Relaxed structures: Pd5SnSe2

In a sheet of Pd5SnSe2, one Pd atom in 20 (10-fold site) was replaced by Mn or Ni. All runs used one cell of 32 atoms, in which the atoms and the in-plane lattice relaxed.

A sheet of Pd5SnSe2, relaxed in r2SCAN:
32
Lattice="-8.0605 0 0 0 -8.0605 0 0 0 20.1793" pbc="T T F"
Se -4.03 -4.03 6.655
Se 0 -4.03 6.655
Se -4.03 0 6.655
Se 0 0 6.655
Pd -4.03 -6.045 8.126
Pd 0 -6.045 8.126
Pd -6.045 -4.03 8.126
Pd -2.015 -4.03 8.126
Pd -4.03 -2.015 8.126
Pd 0 -2.015 8.126
Pd -6.045 0 8.126
Pd -2.015 0 8.126
Sn -6.045 -6.045 10.09
Sn -2.015 -6.045 10.09
Pd -4.03 -4.03 10.09
Pd 0 -4.03 10.09
Sn -6.045 -2.015 10.09
Sn -2.015 -2.015 10.09
Pd -4.03 0 10.09
Pd 0 0 10.09
Pd -4.03 -6.045 12.053
Pd 0 -6.045 12.053
Pd -6.045 -4.03 12.053
Pd -2.015 -4.03 12.053
Pd -4.03 -2.015 12.053
Pd 0 -2.015 12.053
Pd -6.045 0 12.053
Pd -2.015 0 12.053
Se -4.03 -4.03 13.524
Se 0 -4.03 13.524
Se -4.03 0 13.524
Se 0 0 13.524

A sheet of Pd5SnSe2, relaxed in r2SCAN+rVV10:
32
Lattice="-7.9692 0 0 0 -7.9692 0 0 0 20.1793" pbc="T T F"
Se -3.985 -3.985 6.611
Se 0 -3.985 6.611
Se -3.985 0 6.611
Se 0 0 6.611
Pd -3.985 -5.977 8.111
Pd 0 -5.977 8.111
Pd -5.977 -3.985 8.111
Pd -1.992 -3.985 8.111
Pd -3.985 -1.992 8.111
Pd 0 -1.992 8.111
Pd -5.977 0 8.111
Pd -1.992 0 8.111
Sn -5.977 -5.977 10.09
Sn -1.992 -5.977 10.09
Pd -3.985 -3.985 10.09
Pd 0 -3.985 10.09
Sn -5.977 -1.992 10.09
Sn -1.992 -1.992 10.09
Pd -3.985 0 10.09
Pd 0 0 10.09
Pd -3.985 -5.977 12.068
Pd 0 -5.977 12.068
Pd -5.977 -3.985 12.068
Pd -1.992 -3.985 12.068
Pd -3.985 -1.992 12.068
Pd 0 -1.992 12.068
Pd -5.977 0 12.068
Pd -1.992 0 12.068
Se -3.985 -3.985 13.568
Se 0 -3.985 13.568
Se -3.985 0 13.568
Se 0 0 13.568

Mn substituting for Pd (10-fold site) in a sheet of Pd5SnSe2, 1 in 20, spin-polarized, relaxed in r2SCAN:
32
Lattice="-8.0776 0 0 0 -8.0663 0 0 0 20.1793" pbc="T T F"
Se -8.043 0 6.613
Se -4.073 0 6.613
Se -4.039 -4.033 6.683
Se 0 -4.033 6.683
Mn -2.019 0 7.96
Pd -3.991 -6.068 8.141
Pd -0.048 -6.068 8.141
Pd -6.058 -4.033 8.147
Pd -2.019 -4.033 8.127
Pd -3.991 -1.998 8.141
Pd -0.048 -1.998 8.141
Pd -6.058 0 8.216
Sn -6.058 -6.053 10.073
Pd -8.073 -4.033 10.084
Pd -4.043 -4.033 10.084
Sn -6.058 -2.013 10.073
Pd -3.94 0 10.08
Pd -0.099 0 10.08
Sn -2.019 -6.015 10.15
Sn -2.019 -2.052 10.15
Pd -8.052 -6.049 12.049
Pd -4.064 -6.049 12.049
Pd -6.058 -4.033 12.039
Pd -8.052 -2.017 12.049
Pd -4.064 -2.017 12.049
Pd -6.058 0 12.015
Pd -2.019 -4.033 12.075
Pd -2.019 0 12.112
Se -8.074 -4.033 13.514
Se -4.042 -4.033 13.514
Se -8.068 0 13.513
Se -4.049 0 13.513

Mn substituting for Pd (10-fold site) in a sheet of Pd5SnSe2, 1 in 20, spin-polarized, relaxed in PBEsol (doubtful):
32
Lattice="-7.9199 0 0 0 -7.9511 0 0 0 20.1793" pbc="T T F"
Se -7.903 -3.976 6.646
Se -3.977 -3.976 6.646
Se -3.879 0 6.61
Se -0.081 0 6.61
Pd -3.913 -5.978 8.112
Pd -0.047 -5.978 8.112
Pd -5.94 -3.976 8.128
Pd -1.98 -3.976 8.085
Pd -3.913 -1.973 8.112
Pd -0.047 -1.973 8.112
Pd -5.94 0 8.119
Mn -1.98 0 8.056
Sn -5.94 -5.979 10.066
Sn -1.98 -5.936 10.128
Pd -7.919 -3.976 10.086
Pd -3.961 -3.976 10.086
Sn -5.94 -1.972 10.066
Sn -1.98 -2.015 10.128
Pd -3.896 0 10.079
Pd -0.064 0 10.079
Pd -5.94 0 12.048
Pd -7.901 -5.964 12.08
Pd -3.979 -5.964 12.08
Pd -5.94 -3.976 12.057
Pd -1.98 -3.976 12.09
Pd -7.901 -1.987 12.08
Pd -3.979 -1.987 12.08
Pd -1.98 0 12.101
Se -7.905 -3.976 13.549
Se -3.974 -3.976 13.549
Se -7.917 0 13.545
Se -3.963 0 13.545

Mn substituting for Pd (10-fold site) in a sheet of Pd5SnSe2, 1 in 20, spin-polarized, relaxed in r2SCAN+rVV10:
32
Lattice="-7.98 0 0 0 -7.9673 0 0 0 20.1793" pbc="T T F"
Se -7.975 -3.984 6.636
Se -3.995 -3.984 6.636
Se -7.96 0 6.56
Se -4.01 0 6.56
Mn -1.995 0 7.956
Pd -3.946 -5.996 8.123
Pd -0.044 -5.996 8.123
Pd -5.985 -3.984 8.132
Pd -1.995 -3.984 8.105
Pd -3.946 -1.971 8.123
Pd -0.044 -1.971 8.123
Pd -5.985 0 8.178
Sn -5.985 -5.984 10.072
Sn -1.995 -5.939 10.146
Pd -7.976 -3.984 10.085
Pd -3.994 -3.984 10.085
Sn -5.985 -1.983 10.072
Sn -1.995 -2.028 10.146
Pd -3.904 0 10.08
Pd -0.086 0 10.08
Pd -5.985 0 12.039
Pd -7.955 -5.976 12.07
Pd -4.015 -5.976 12.07
Pd -5.985 -3.984 12.052
Pd -1.995 -3.984 12.098
Pd -7.955 -1.991 12.07
Pd -4.015 -1.991 12.07
Pd -1.995 0 12.116
Se -7.971 -3.984 13.568
Se -3.999 -3.984 13.568
Se -7.977 0 13.564
Se -3.993 0 13.564

Ni substituting for Pd (10-fold site) in a sheet of Pd5SnSe2, 1 in 20, relaxed in r2SCAN:
32
Lattice="-7.9872 0 0 0 -8.0601 0 0 0 20.1793" pbc="T T F"
Se -7.958 -4.03 6.63
Se -4.023 -4.03 6.63
Se -3.791 0 6.726
Se -0.203 0 6.726
Pd -3.97 -6.043 8.125
Pd -0.024 -6.043 8.125
Pd -5.99 -4.03 8.145
Pd -1.997 -4.03 8.081
Pd -3.97 -2.018 8.125
Pd -0.024 -2.018 8.125
Pd -5.99 0 8.074
Ni -1.997 0 8.183
Sn -5.99 -6.055 10.068
Sn -1.997 -6.058 10.077
Pd -3.984 -4.03 10.089
Pd -0.01 -4.03 10.089
Sn -5.99 -2.005 10.068
Sn -1.997 -2.003 10.077
Pd -3.953 0 10.066
Pd -0.04 0 10.066
Pd -5.99 -4.03 12.05
Pd -1.997 -4.03 12.05
Pd -5.99 0 12.024
Pd -7.982 -6.049 12.055
Pd -3.998 -6.049 12.055
Pd -7.982 -2.011 12.055
Pd -3.998 -2.011 12.055
Pd -1.997 0 12.086
Se -7.978 -4.03 13.529
Se -4.003 -4.03 13.529
Se -3.992 0 13.542
Se -0.001 0 13.542

Ni substituting for Pd (10-fold site) in a sheet of Pd5SnSe2, 1 in 20, relaxed in PBEsol:
32
Lattice="-7.8905 0 0 0 -7.9606 0 0 0 20.1793" pbc="T T F"
Se -7.861 -3.98 6.623
Se -3.975 -3.98 6.623
Se -3.752 0 6.706
Se -0.194 0 6.706
Pd -3.919 -5.972 8.114
Pd -0.026 -5.972 8.114
Pd -5.918 -3.98 8.131
Pd -1.973 -3.98 8.076
Pd -3.919 -1.988 8.114
Pd -0.026 -1.988 8.114
Pd -5.918 0 8.054
Ni -1.973 0 8.18
Sn -5.918 -5.98 10.067
Sn -1.973 -5.982 10.076
Pd -3.936 -3.98 10.09
Pd -0.009 -3.98 10.09
Sn -5.918 -1.98 10.067
Sn -1.973 -1.979 10.076
Pd -3.918 0 10.069
Pd -0.027 0 10.069
Pd -5.918 0 12.048
Pd -7.887 -5.975 12.067
Pd -3.949 -5.975 12.067
Pd -5.918 -3.98 12.057
Pd -1.973 -3.98 12.067
Pd -7.887 -1.986 12.067
Pd -3.949 -1.986 12.067
Pd -1.973 0 12.086
Se -7.877 -3.98 13.54
Se -3.959 -3.98 13.54
Se -3.941 0 13.552
Se -0.004 0 13.552

Ni substituting for Pd (10-fold site) in a sheet of Pd5SnSe2, 1 in 20, relaxed in r2SCAN+rVV10:
32
Lattice="-7.9096 0 0 0 -7.9816 0 0 0 20.1793" pbc="T T F"
Se -7.878 -3.991 6.601
Se -3.986 -3.991 6.601
Se -3.753 0 6.69
Se -0.202 0 6.69
Pd -3.928 -5.988 8.117
Pd -0.027 -5.988 8.117
Pd -5.932 -3.991 8.135
Pd -1.977 -3.991 8.074
Pd -3.928 -1.994 8.117
Pd -0.027 -1.994 8.117
Pd -5.932 0 8.062
Ni -1.977 0 8.173
Sn -5.932 -5.996 10.067
Sn -1.977 -5.997 10.078
Pd -3.946 -3.991 10.089
Pd -0.009 -3.991 10.089
Sn -5.932 -1.986 10.067
Sn -1.977 -1.985 10.078
Pd -3.919 0 10.068
Pd -0.036 0 10.068
Pd -5.932 0 12.035
Pd -7.905 -5.991 12.064
Pd -3.959 -5.991 12.064
Pd -5.932 -3.991 12.06
Pd -1.977 -3.991 12.061
Pd -7.905 -1.991 12.064
Pd -3.959 -1.991 12.064
Pd -1.977 0 12.094
Se -7.899 -3.991 13.56
Se -3.966 -3.991 13.56
Se -3.953 0 13.573
Se -0.001 0 13.573
